Relaxed structures: TaMoCo5Pt

The Mo and Ta atoms of TaMoCo5Pt were arranged in different patterns on the sites that they share. All patterns used one cell of 24 atoms with 6 of these sites, and the atoms and the lattice relaxed.

TaMoCo5Pt (P1), spin-polarized, relaxed in r2SCAN (doubtful):
24
Lattice="4.2299 -2.6284 4.4551 -4.2321 2.6296 4.4578 -4.2303 -5.2569 0.0003" pbc="T T T"
Co -4.214 -3.971 0.746
Co -0.014 -1.267 0.76
Mo -2.114 -2.627 1.388
Co -2.121 -5.236 1.475
Mo 0.001 -5.258 2.982
Pt -4.219 -2.631 3.013
Pt -0.005 -2.633 3.007
Ta -4.228 0.004 2.98
Mo -0.007 0.001 2.99
Co -2.118 -6.557 3.736
Co -2.114 -3.951 3.721
Co -2.101 -1.327 3.733
Co 2.099 -3.956 3.765
Co -6.33 -3.93 3.756
Co -6.359 -1.303 3.773
Co -4.235 -3.89 5.192
Co 0.015 -3.921 5.176
Co -4.255 -1.36 5.21
Co 0.003 -1.359 5.173
Ta -2.122 -5.256 5.86
Co -2.134 -2.632 5.902
Co 2.134 -2.644 5.905
Ta -2.113 -0.003 5.855
Pt -4.235 -5.247 7.491

TaMoCo5Pt (C2), spin-polarized, relaxed in r2SCAN (doubtful):
{"group": "C2", "cell": {"a": 9.959, "b": 8.911, "c": 6.75, "beta": 96.95}, "sites": [["Co", "2b", 0, 0.3318, 0.5], ["Co", "4c", 0.0803, 0.7484, 0.1654], ["Co", "4c", 0.0814, 0.5876, 0.6622], ["Co", "4c", 0.0834, 0.0861, 0.6637], ["Co", "4c", 0.088, 0.2509, 0.176], ["Co", "4c", 0.1659, 0.8292, 0.829], ["Co", "4c", 0.2484, 0.5874, 0.9998], ["Co", "4c", 0.2498, 0.2493, 0.4954], ["Mo", "2b", 0, 0.8228, 0.5], ["Mo", "4c", 0.1674, 0.5014, 0.3323], ["Pt", "2a", 0, 0.5065, 0], ["Pt", "4c", 0.1673, 0.0047, 0.335], ["Ta", "2a", 0, 0.0021, 0], ["Ta", "4c", 0.1662, 0.3234, 0.8343]]}
